Trigonal YScIn from first principles

YScIn was modelled from Sc2In (P63/mmc) by making a 2 + 2 superlattice of Sc and Y (0001) planes.

Method
We optimised the atoms and lattice with plane-wave PBE in GPAW, keeping the symmetry. We then ran LAK (VASP) on the result. For comparison we relaxed it with the machine-learned potential SevenNet-0.

Computing times, on virtual CPUs of a shared server
Method | k-points | One run
PBE (GPAW) | 9×9×6 | 1.7 min on 6 CPUs
LAK (VASP) | 9×9×6 | not given
SevenNet-0 | n/a | under 1 s on 1 CPU
One run is the wall time to compute the 6-atom cell from scratch, at fixed geometry with those k-points, plus any analysis of its bands, orbitals and charges, which differs between methods.

The density of states is a broadened average over interpolated bands, and can be 20% or more from the value at the Fermi level itself. The orbitals' densities at the program's own Fermi level add up to more than the PBE density of states. Two such values in three are over 10% too low, and some by half. The k-mesh alone can make changes of about 3% in the density of states, so its trend here is hardly resolved.

Structure
The crystal is trigonal (P3m1). Its primitive cell in JSON:
{"lattice_angstrom": [[5.2231, 0.0, 0.0], [-2.6115, 4.5233, 0.0], [0.0, 0.0, 6.5502]], "species": ["Y", "Y", "Sc", "Sc", "In", "In"], "fractional": [[0.0, 0.0, 0.9923], [0.6667, 0.3333, 0.2691], [0.0, 0.0, 0.5075], [0.3333, 0.6667, 0.7302], [0.3333, 0.6667, 0.2454], [0.6667, 0.3333, 0.7555]]}

Stability
At 0 K, SevenNet-0 finds a vibration that is very soft or unstable.

Properties
Formation energy (eV/atom): PBE gives −0.384, SevenNet-0 gives −0.397
Volume per atom (Å³): PBE gives 25.79, SevenNet-0 gives 26.01
Bulk modulus (GPa): SevenNet-0 gives 56
Density of states within 0.4 eV of E_F (states/eV per atom): PBE gives 1.11, LAK gives 0.98

It has no band gap in PBE, and the states at the Fermi level are mainly Sc d and Y d.